Relaxed structures: KScTi2O6

In KScTi2O6, every Ti atom was replaced by Zr or Hf. Each began in the structure of KScTi2O6, and the atoms and the lattice relaxed within its symmetry.

KScHf2O6 (I-42m), unstable to distortion according to a learned potential, relaxed in PBEsol (GPAW):
{"group": "I-42m", "cell": {"a": 5.521, "c": 8.236}, "sites": [["Hf", "4d", 0, 0.5, 0.25], ["K", "2b", 0, 0, 0.5], ["O", "4c", 0, 0.5, 0], ["O", "8i", 0.1695, 0.1695, 0.7967], ["Sc", "2a", 0, 0, 0]]}

KScZr2O6 (I-42m), held on the lattice of KScTi2O6, relaxed in PBEsol (GPAW):
{"group": "I-42m", "cell": {"a": 5.286, "c": 7.8}, "sites": [["K", "2b", 0, 0, 0.5], ["O", "4c", 0, 0.5, 0], ["O", "8i", 0.1643, 0.1643, 0.7933], ["Sc", "2a", 0, 0, 0], ["Zr", "4d", 0, 0.5, 0.25]]}
